Cs2NiBi2 (Cmcm)

The starting structure is that of Cs2PdBi2 (Cmcm), with Pd replaced by Ni.

Method
VASP relaxed the atoms and the lattice in PBE, with PBE PAW potentials (Ni_pv, Cs_sv, Bi), a 520 eV cutoff, Gaussian smearing of 0.1 eV and 4×4×4 k-points along the computed cell's own vectors. The spins are collinear and spin–orbit coupling is left out, so no moment has an orbital part. An atom's moment is the part within a sphere round it, so the atoms' moments needn't add up to the cell's.

Computing times, on virtual CPUs of a shared Intel Xeon server
Method | k-points | Work | Runs | Total CPU time
PBE (VASP) | 4×4×4 | 1 cell of 10 atoms, relaxed | 7 | 3.7 h
A total includes any relaxation, mostly from another method's geometry, and further runs for band edges, spin states, other properties or references, whose cells and meshes can differ.

The PBE formation energy is against the pure elements, each relaxed by the same method, and has no fitted corrections. In a test on known compounds, such values lay typically 0.05 eV per atom from measured enthalpies, and over 0.18 in one case of ten. It doesn't show whether the crystal is stable against other compounds.

Structure
The crystal is orthorhombic, Cmcm (No. 63), with a = 8.018 Å, b = 14.986 Å, c = 6.820 Å. These and the sites are of the conventional cell, and the computed one has 10 atoms.

Element | Site | Position | Spin moment in PBE (μB)
Ni | 4a | 0, 0, 0 | 0.00
Cs | 4c | 0, 0.6132, 1/4 | 0.00
Cs | 4c | 0, 0.1965, 1/4 | 0.00
Bi | 8g | 0.3125, 0.4103, 1/4 | 0.00

Results
Property | Method and value
Net spin moment of the 10-atom cell | PBE gives 0.00 μB
Formation energy | PBE gives −0.231 eV/atom
Volume | PBE gives 40.98 Å³ per atom

In PBE the state given has no atom with a moment of 0.1 μB or more, and no gap or one of under 0.1 eV. Its spins started with sizes of 1.5 μB on Ni. The crystal was first relaxed from a start with parallel spins, and two other patterns of signs were then tried at that geometry. Both ended with much the same moments as the first. An order that wasn't tried may lie lower. The relaxation kept the symmetry of the atoms and their starting spins. Any distortions of under 0.02 Å were then averaged out.